Orthorhombic Li4SiO4 from first principles

Li4SiO4 was modelled from Li4GeO4 (Cmcm) by replacing Ge by Si.

We optimised the atoms and lattice with plane-wave PBEsol in VASP, keeping the symmetry. We then ran the hybrid PBE0@PBE (GPAW) and r2SCAN+D3(BJ) (VASP) on the result. For comparison we relaxed it with the machine-learned potential MACE-MPA-0.

Computing times, on virtual CPUs of a shared server
Method | k-points | One run
PBEsol (VASP) | 4×4×4 | not given
r2SCAN+D3(BJ) (VASP) | 4×4×4 | not given
PBE0@PBE (GPAW) | 2×2×2 | 84 s on 2 CPUs
MACE-MPA-0 | n/a | under 1 s on 1 CPU
One run is the wall time to compute the 18-atom cell from scratch, at fixed geometry with those k-points, plus any analysis of its bands, orbitals and charges, which differs between methods.

data_Li4SiO4
_symmetry_space_group_name_H-M 'Cmcm'
_symmetry_Int_Tables_number 63
_cell_length_a 7.557
_cell_length_b 7.29
_cell_length_c 5.876
_cell_angle_alpha 90
_cell_angle_beta 90
_cell_angle_gamma 90
loop_
_atom_site_label
_atom_site_fract_x
_atom_site_fract_y
_atom_site_fract_z
Li1 0.3505 0.222 0.25
Li2 0.1634 0 0
O1 0.1851 0.4543 0.25
O2 0 0.2055 0.0174
Si1 0 0.3351 0.25

Si has 4 O at 1.65 to 1.66 Å.

Property | Method and value
Band gap (eV) | PBEsol gives 5.33, PBE0@PBE gives 8.01, r2SCAN+D3(BJ) gives 6.14
Formation energy (eV/atom) | PBEsol gives −2.440, MACE-MPA-0 gives −2.472
Volume per atom (Å³) | PBEsol gives 8.99, MACE-MPA-0 gives 9.47
Mean static permittivity | PBEsol gives 6.9
Bulk modulus (GPa) | PBEsol gives 95, MACE-MPA-0 gives 88
Harmonic-mean electron mass (m_e) | PBEsol gives 0.611, r2SCAN+D3(BJ) gives 0.613

In PBEsol the gap is direct; the valence edge is mainly O p; the conduction edge is mainly O s and Li s. The force field rigid-ion Morse disagrees on the bulk modulus, giving 120 GPa.

At 0 K, PBEsol finds no imaginary vibration at the zone centre.